Relaxed structures: Sc2Te2Se

Shear strain was applied to Sc2Te2Se between [010] and [001]. The strain is the decrease of the right angle between them, in hundredths of a radian. Indices refer to the conventional cell of the ordered crystal (Cc). Only the atoms relaxed in the strained cells.

Sc2Te2Se (Cc), relaxed in MS1 (VASP):
{"group": "Cc", "cell": {"a": 12.395, "b": 7.164, "c": 7.77, "beta": 123.1}, "sites": [["Sc", "4a", 0.0978, 0.2786, 0.0259], ["Sc", "4a", 0.404, 0.2615, 0.9746], ["Se", "4a", 0.1529, 0.3997, 0.7478], ["Te", "4a", 0.0059, 0.0711, 0.2547], ["Te", "4a", 0.3393, 0.0858, 0.247]]}

Sc2Te2Se (Cc), +1.5% shear strain between [010] and [001], relaxed in HSE06 (our DFT code):
10
Lattice="-3.5799 -4.4035 -5.1383 3.5134 -4.3507 -5.1385 -0.0584 -7.7209 0.027" pbc="T T T"
Sc -0.205 -13.84 -8.678
Te -1.325 -8.514 -7.658
Sc 0.132 -10.879 -6.687
Se 2.402 -9.502 -6.117
Se 1.017 -5.675 -6.128
Te -1.245 -10.787 -4.198
Te -2.426 -6.958 -4.208
Sc 0.043 -5.606 -3.552
Te 1.195 -7.967 -2.458
Sc -0.214 -2.647 -1.564

Sc2Te2Se (Cc), +1.5% shear strain between [010] and [001], relaxed in PBEsol (our DFT code):
10
Lattice="-3.5247 -4.387 -5.0912 3.4593 -4.3346 -5.0912 -0.0575 -7.6606 0" pbc="T T T"
Sc -0.216 -13.726 -8.607
Te -1.26 -8.473 -7.582
Sc 0.14 -10.848 -6.658
Se 2.36 -9.465 -6.062
Se 1.004 -5.675 -6.059
Te -1.255 -10.705 -4.214
Te -2.36 -6.907 -4.209
Sc 0.055 -5.54 -3.516
Te 1.133 -7.912 -2.434
Sc -0.215 -2.661 -1.572

Sc2Te2Se (Cc), +1.5% shear strain between [010] and [001], relaxed in r2SCAN (our DFT code):
10
Lattice="-3.5826 -4.4274 -5.1544 3.5161 -4.3744 -5.1545 -0.0584 -7.7465 0.0131" pbc="T T T"
Sc -0.209 -13.896 -8.715
Te -1.315 -8.558 -7.689
Sc 0.138 -10.931 -6.718
Se 2.397 -9.547 -6.135
Se 1.026 -5.706 -6.138
Te -1.251 -10.828 -4.23
Te -2.425 -6.984 -4.231
Sc 0.047 -5.625 -3.568
Te 1.184 -8.002 -2.482
Sc -0.217 -2.664 -1.573

Sc2Te2Se (Cc), +1.5% shear strain between [010] and [001], relaxed in MS1 (VASP):
10
Lattice="-3.6153 -4.431 -5.176 3.5482 -4.3779 -5.1762 -0.0589 -7.7695 0.0275" pbc="T T T"
Sc -0.198 -13.925 -8.731
Te -1.351 -8.57 -7.723
Sc 0.136 -10.938 -6.731
Se 2.432 -9.563 -6.165
Se 1.026 -5.712 -6.179
Te -1.257 -10.857 -4.229
Te -2.457 -7.001 -4.236
Sc 0.029 -5.646 -3.577
Te 1.218 -8.015 -2.473
Sc -0.207 -2.665 -1.58

Sc2Te2Se (Cc), +3% shear strain between [010] and [001], relaxed in HSE06 (our DFT code):
10
Lattice="-3.6131 -4.4299 -5.1382 3.4802 -4.3243 -5.1386 -0.1167 -7.7209 0.027" pbc="T T T"
Sc -0.318 -13.839 -8.678
Te -1.391 -8.529 -7.682
Sc 0.061 -10.875 -6.685
Se 2.325 -9.472 -6.119
Se 0.968 -5.679 -6.127
Te -1.321 -10.785 -4.2
Te -2.474 -6.986 -4.205
Sc -0.007 -5.608 -3.553
Te 1.132 -7.953 -2.434
Sc -0.224 -2.649 -1.565

Sc2Te2Se (Cc), +3% shear strain between [010] and [001], relaxed in PBEsol (our DFT code):
10
Lattice="-3.5574 -4.4131 -5.0912 3.4266 -4.3084 -5.0912 -0.1149 -7.6606 0" pbc="T T T"
Sc -0.328 -13.724 -8.607
Te -1.326 -8.489 -7.61
Sc 0.074 -10.845 -6.654
Se 2.282 -9.431 -6.064
Se 0.953 -5.682 -6.058
Te -1.33 -10.702 -4.217
Te -2.408 -6.935 -4.206
Sc 0.006 -5.543 -3.517
Te 1.071 -7.897 -2.406
Sc -0.223 -2.662 -1.574

Sc2Te2Se (Cc), +3% shear strain between [010] and [001], relaxed in r2SCAN (our DFT code):
10
Lattice="-3.6158 -4.4539 -5.1544 3.4829 -4.3479 -5.1546 -0.1168 -7.7465 0.0131" pbc="T T T"
Sc -0.322 -13.895 -8.715
Te -1.382 -8.573 -7.712
Sc 0.069 -10.927 -6.715
Se 2.321 -9.517 -6.136
Se 0.977 -5.709 -6.137
Te -1.328 -10.827 -4.232
Te -2.474 -7.011 -4.229
Sc -0.002 -5.627 -3.569
Te 1.12 -7.989 -2.459
Sc -0.227 -2.667 -1.574

Sc2Te2Se (Cc), +3% shear strain between [010] and [001], relaxed in MS1 (VASP):
10
Lattice="-3.6488 -4.4576 -5.1759 3.5147 -4.3513 -5.1763 -0.1179 -7.7695 0.0275" pbc="T T T"
Sc -0.312 -13.926 -8.732
Te -1.417 -8.585 -7.744
Sc 0.063 -10.938 -6.731
Se 2.352 -9.531 -6.167
Se 0.975 -5.717 -6.177
Te -1.333 -10.853 -4.231
Te -2.504 -7.03 -4.235
Sc -0.017 -5.647 -3.577
Te 1.154 -8.001 -2.449
Sc -0.22 -2.664 -1.58

Sc2Te2Se (Cc), +4.5% shear strain between [010] and [001], relaxed in HSE06 (our DFT code):
10
Lattice="-3.6463 -4.4563 -5.1381 3.447 -4.2979 -5.1387 -0.1751 -7.7209 0.027" pbc="T T T"
Sc -0.431 -13.838 -8.679
Te -1.457 -8.545 -7.705
Sc -0.008 -10.871 -6.684
Se 2.249 -9.441 -6.12
Se 0.918 -5.682 -6.126
Te -1.397 -10.782 -4.202
Te -2.523 -7.014 -4.203
Sc -0.056 -5.61 -3.554
Te 1.068 -7.94 -2.41
Sc -0.235 -2.651 -1.565

Sc2Te2Se (Cc), +4.5% shear strain between [010] and [001], relaxed in PBEsol (our DFT code):
10
Lattice="-3.5901 -4.4393 -5.0912 3.3939 -4.2822 -5.0912 -0.1724 -7.6606 0" pbc="T T T"
Sc -0.44 -13.723 -8.607
Te -1.391 -8.505 -7.637
Sc 0.009 -10.841 -6.65
Se 2.206 -9.397 -6.066
Se 0.901 -5.689 -6.057
Te -1.405 -10.699 -4.22
Te -2.456 -6.963 -4.203
Sc -0.042 -5.546 -3.518
Te 1.008 -7.884 -2.378
Sc -0.232 -2.662 -1.576

Sc2Te2Se (Cc), +4.5% shear strain between [010] and [001], relaxed in r2SCAN (our DFT code):
10
Lattice="-3.6491 -4.4804 -5.1543 3.4496 -4.3214 -5.1546 -0.1752 -7.7465 0.0131" pbc="T T T"
Sc -0.434 -13.894 -8.715
Te -1.448 -8.588 -7.734
Sc 0.001 -10.921 -6.712
Se 2.245 -9.487 -6.138
Se 0.927 -5.712 -6.137
Te -1.405 -10.825 -4.235
Te -2.524 -7.037 -4.227
Sc -0.051 -5.63 -3.571
Te 1.055 -7.977 -2.436
Sc -0.238 -2.669 -1.575

Sc2Te2Se (Cc), +4.5% shear strain between [010] and [001], relaxed in MS1 (VASP):
10
Lattice="-3.6824 -4.4841 -5.1758 3.4811 -4.3248 -5.1764 -0.1768 -7.7695 0.0275" pbc="T T T"
Sc -0.427 -13.926 -8.739
Te -1.484 -8.599 -7.766
Sc -0.014 -10.938 -6.73
Se 2.273 -9.501 -6.17
Se 0.922 -5.721 -6.177
Te -1.407 -10.848 -4.23
Te -2.551 -7.058 -4.231
Sc -0.061 -5.648 -3.578
Te 1.09 -7.988 -2.424
Sc -0.232 -2.664 -1.577
